Crystal record: CaHgAs (P63/mmc)

CaHgAs was modelled from CaAuAs (P63/mmc) by replacing Au by Hg.

Structure relaxed by PBEsol in the program VASP. Relaxed separately: the machine-learned potential SevenNet-0.

Computing times, on virtual CPUs of a shared server
Method | k-points | One run
PBEsol (VASP) | 9×9×5 | 1.7 min on 1 CPU
rSCAN (VASP) | 9×9×5 | 7.5 min on 2 CPUs
HSEsol (VASP) | 5×5×3 | 8.2 min on 8 CPUs
SevenNet-0 | n/a | under 1 s on 1 CPU
One run is the wall time to compute the 6-atom cell from scratch, at fixed geometry with those k-points, plus any analysis of its bands, orbitals and charges, which differs between methods.

A machine-learned potential finds that this structure, once disturbed, distorts and gains at least 107 meV per atom. The density of states is a broadened average over interpolated bands, and can be 20% or more from the value at the Fermi level itself.

The crystal is hexagonal (P63/mmc). Its primitive cell in POSCAR format:
CaHgAs
1.0
4.7819 0 0
-2.3909 4.1412 0
0 0 7.1093
Ca As Hg
2 2 2
Direct
0 0 0.5
0 0 0
0.3333 0.6667 0.25
0.6667 0.3333 0.75
0.6667 0.3333 0.25
0.3333 0.6667 0.75

Property | PBEsol | SevenNet-0
Formation energy (eV/atom) | −0.575 | −0.557
Volume per atom (Å³) | 23.46 | 24.60
Density of states at E_F (states/eV per atom) | 0.40 | n/a

It has no band gap in PBEsol.

At 0 K, PBEsol finds it unstable against strain.